Cubic Pt2P from first principles

Pt2P was modelled from Ir2P (Fm-3m) by replacing Ir by Pt.

VASP relaxed the cell in PBEsol, with PBE PAW potentials (P, Pt), a 450 eV cutoff, Gaussian smearing of 0.1 eV. A copy was also relaxed with the machine-learned potential PET-OMat-S and r2SCAN (VASP).

Computing times, on virtual CPUs of a shared Intel Xeon server
Method | k-points | One run
PBEsol (VASP) | 11×11×11 | 15 s on 1 CPU
r2SCAN (VASP) | 11×11×11 | 68 s on 1 CPU
PET-OMat-S | n/a | under 1 s on 1 CPU
One run is the wall time to compute the 3-atom cell from scratch, at fixed geometry with those k-points, plus any analysis of its bands, orbitals and charges, which differs between methods.

A machine-learned potential finds that this structure, once disturbed, distorts and gains at least 58 meV per atom. The formation energy's elemental references include orthorhombic P. The Fermi velocity is from interpolated bands, which at times puts it 10 to 20% too low. The density of states is a broadened average over interpolated bands, and can be 20% or more from the value at the Fermi level itself.

The crystal is cubic (Fm-3m). Its primitive cell in fractional coordinates:
a, b, c = 4.027, 4.027, 4.027 Å; α, β, γ = 60°, 60°, 60°
P 0 0 0
Pt 0.25 0.25 0.25
Pt 0.75 0.75 0.75

Formation energy (eV/atom): PBEsol gives −0.261, PET-OMat-S gives −0.252, r2SCAN gives −0.240
Volume per atom (Å³): PBEsol gives 15.39, PET-OMat-S gives 15.93, r2SCAN gives 15.60
Density of states at E_F (states/eV per atom): PBEsol gives 0.94, r2SCAN gives 0.88
Highest phonon at Γ (cm⁻¹): PBEsol gives 246, PET-OMat-S gives 204, r2SCAN gives 232
Mean Fermi velocity (10⁵ m/s): PBEsol gives 3.8, r2SCAN gives 4.3

It has no band gap in PBEsol, and the states at the Fermi level are mainly Pt d.

At 0 K, PBEsol finds it unstable against strain.